Relaxed structures: Ce2HfO6

The crystal structure of Ce2HfO6 was changed from P-3m1 to I4/mmm or Immm. The composition was held, and the atoms and the lattice relaxed within each structure's symmetry.

Ce2HfO6 (I4/mmm), unstable to distortion according to a learned potential, relaxed in PBEsol (VASP):
{"group": "I4/mmm", "cell": {"a": 3.719, "c": 15.899}, "sites": [["Ce", "4e", 0, 0, 0.3362], ["Hf", "2a", 0, 0, 0], ["O", "4d", 0, 0.5, 0.25], ["O", "8g", 0, 0.5, 0.0769]]}
